WNbS3Te (P-6m2)

This crystal was modelled from WMoS3Te (P-6m2; itself made from WS2 by substitution) by replacing Mo by Nb.

How was it computed?
We optimised the atoms and lattice with plane-wave PBE+D3(BJ) in VASP, keeping the symmetry.

Computing times, on virtual CPUs of a shared server
Method | k-points | One run
PBE+D3(BJ) (VASP) | 11×11×1 | 2.5 min on 2 CPUs
One run is the wall time to compute the 12-atom cell from scratch, at fixed geometry with those k-points, plus any analysis of its bands, orbitals and charges, which differs between methods.

The density of states is a broadened average over interpolated bands, and can be 20% or more from the value at the Fermi level itself. The orbitals' densities at the program's own Fermi level add up to more than the PBE+D3(BJ) density of states. Two such values in three are over 10% too low, and some by half. The formation energy's elemental references include the S8 molecule.

What does the calculation predict?
Method | Formation energy (eV/atom) | Volume per atom (Å³) | Density of states within 0.4 eV of E_F (states/eV per atom)
PBE+D3(BJ) | −0.815 | 19.31 | 0.40

It has no band gap in PBE+D3(BJ), and the states at the Fermi level are mainly Nb d and Te p.

Where are the atoms?
The crystal is hexagonal (P-6m2). Its primitive cell in extended XYZ format, in Å:
12
Lattice="1.6235 2.812 0 -3.247 0 0 0 0 25.3728" pbc="T T T"
S 0 1.875 5.16
S 0 1.875 8.246
S 0 1.875 17.127
S -1.624 0.937 11.104
S 0 1.875 20.213
S -1.624 0.937 14.269
Nb 0 1.875 0
Nb 0 1.875 12.686
Te -1.624 0.937 23.29
Te -1.624 0.937 2.082
W -1.624 0.937 6.702
W -1.624 0.937 18.671